Relaxed structures: CeY3Rh4P4

Biaxial strain was applied to CeY3Rh4P4 in the (001) plane. Positive strain is tensile. Indices refer to the conventional cell of the ordered crystal (C2). On the tetragonal axes of the simpler crystal in which Ce and Y aren't told apart, (001) is of the type {110}. The atoms and the rest of the lattice relaxed, so that the only stress is the imposed one.

CeY3Rh4P4 (C2), -1% biaxial strain in the (001) plane, relaxed in r2SCAN:
{"group": "C2", "cell": {"a": 5.537, "b": 14.157, "c": 5.658, "beta": 90.24}, "sites": [["Ce", "2a", 0, 0.9991, 0], ["P", "2a", 0, 0.5808, 0], ["P", "2b", 0, 0.0793, 0.5], ["P", "4c", 0.2474, 0.3279, 0.2512], ["Rh", "2a", 0, 0.4152, 0], ["Rh", "2b", 0, 0.9138, 0.5], ["Rh", "4c", 0.2492, 0.1634, 0.2504], ["Y", "2b", 0, 0.5004, 0.5], ["Y", "4c", 0.2491, 0.7498, 0.2498]]}

CeY3Rh4P4 (C2), -1% biaxial strain in the (001) plane, relaxed in PBEsol:
{"group": "C2", "cell": {"a": 5.487, "b": 14.065, "c": 5.606, "beta": 90.31}, "sites": [["Ce", "2a", 0, 0.9988, 0], ["P", "2a", 0, 0.5805, 0], ["P", "2b", 0, 0.0791, 0.5], ["P", "4c", 0.2462, 0.3278, 0.252], ["Rh", "2a", 0, 0.4153, 0], ["Rh", "2b", 0, 0.9138, 0.5], ["Rh", "4c", 0.2482, 0.1635, 0.2492], ["Y", "2b", 0, 0.5009, 0.5], ["Y", "4c", 0.2484, 0.7499, 0.2502]]}

CeY3Rh4P4 (C2), +1% biaxial strain in the (001) plane, relaxed in r2SCAN:
{"group": "C2", "cell": {"a": 5.648, "b": 14.443, "c": 5.533, "beta": 90.19}, "sites": [["Ce", "2a", 0, 0.9981, 0], ["P", "2a", 0, 0.5796, 0], ["P", "2b", 0, 0.0798, 0.5], ["P", "4c", 0.2476, 0.3273, 0.2512], ["Rh", "2a", 0, 0.4155, 0], ["Rh", "2b", 0, 0.9154, 0.5], ["Rh", "4c", 0.2499, 0.6641, 0.7503], ["Y", "2b", 0, 0.5005, 0.5], ["Y", "4c", 0.2489, 0.7496, 0.25]]}

CeY3Rh4P4 (C2), +1% biaxial strain in the (001) plane, relaxed in PBEsol:
{"group": "C2", "cell": {"a": 5.598, "b": 14.349, "c": 5.483, "beta": 90.28}, "sites": [["Ce", "2a", 0, 0.998, 0], ["P", "2a", 0, 0.5793, 0], ["P", "2b", 0, 0.0794, 0.5], ["P", "4c", 0.2467, 0.3272, 0.2516], ["Rh", "2a", 0, 0.4156, 0], ["Rh", "2b", 0, 0.9152, 0.5], ["Rh", "4c", 0.2489, 0.1642, 0.2486], ["Y", "2b", 0, 0.501, 0.5], ["Y", "4c", 0.2483, 0.7498, 0.2502]]}

CeY3Rh4P4 (C2), +2% biaxial strain in the (001) plane, relaxed in r2SCAN:
{"group": "C2", "cell": {"a": 5.704, "b": 14.586, "c": 5.475, "beta": 90.16}, "sites": [["Ce", "2a", 0, 0.9974, 0], ["P", "2a", 0, 0.5791, 0], ["P", "2b", 0, 0.0802, 0.5], ["P", "4c", 0.2478, 0.3272, 0.2512], ["Rh", "2a", 0, 0.4156, 0], ["Rh", "2b", 0, 0.9163, 0.5], ["Rh", "4c", 0.2492, 0.6644, 0.7504], ["Y", "2b", 0, 0.5002, 0.5], ["Y", "4c", 0.2489, 0.7493, 0.2499]]}

CeY3Rh4P4 (C2), +2% biaxial strain in the (001) plane, relaxed in PBEsol:
{"group": "C2", "cell": {"a": 5.653, "b": 14.491, "c": 5.426, "beta": 90.25}, "sites": [["Ce", "2a", 0, 0.9973, 0], ["P", "2a", 0, 0.5788, 0], ["P", "2b", 0, 0.0799, 0.5], ["P", "4c", 0.2469, 0.3271, 0.2516], ["Rh", "2a", 0, 0.4157, 0], ["Rh", "2b", 0, 0.9161, 0.5], ["Rh", "4c", 0.2498, 0.1645, 0.2485], ["Y", "2b", 0, 0.5008, 0.5], ["Y", "4c", 0.2484, 0.7495, 0.2501]]}

CeY3Rh4P4 (C2), +2% biaxial strain in the (001) plane, other dimensions held, relaxed in r2SCAN:
{"group": "C2", "cell": {"a": 5.704, "b": 14.586, "c": 5.593, "beta": 90.23}, "sites": [["Ce", "2a", 0, 0.9984, 0], ["P", "2a", 0, 0.5796, 0], ["P", "2b", 0, 0.0797, 0.5], ["P", "4c", 0.2481, 0.3272, 0.2507], ["Rh", "2a", 0, 0.4155, 0], ["Rh", "2b", 0, 0.9153, 0.5], ["Rh", "4c", 0.2499, 0.6639, 0.7503], ["Y", "2b", 0, 0.5007, 0.5], ["Y", "4c", 0.249, 0.7497, 0.2501]]}

CeY3Rh4P4 (C2), +2% biaxial strain in the (001) plane, other dimensions held, relaxed in PBEsol:
{"group": "C2", "cell": {"a": 5.653, "b": 14.491, "c": 5.542, "beta": 90.3}, "sites": [["Ce", "2a", 0, 0.9983, 0], ["P", "2a", 0, 0.5793, 0], ["P", "2b", 0, 0.0793, 0.5], ["P", "4c", 0.2474, 0.3272, 0.2509], ["Rh", "2a", 0, 0.4155, 0], ["Rh", "2b", 0, 0.9151, 0.5], ["Rh", "4c", 0.2492, 0.1641, 0.2489], ["Y", "2b", 0, 0.5012, 0.5], ["Y", "4c", 0.2485, 0.7498, 0.2503]]}
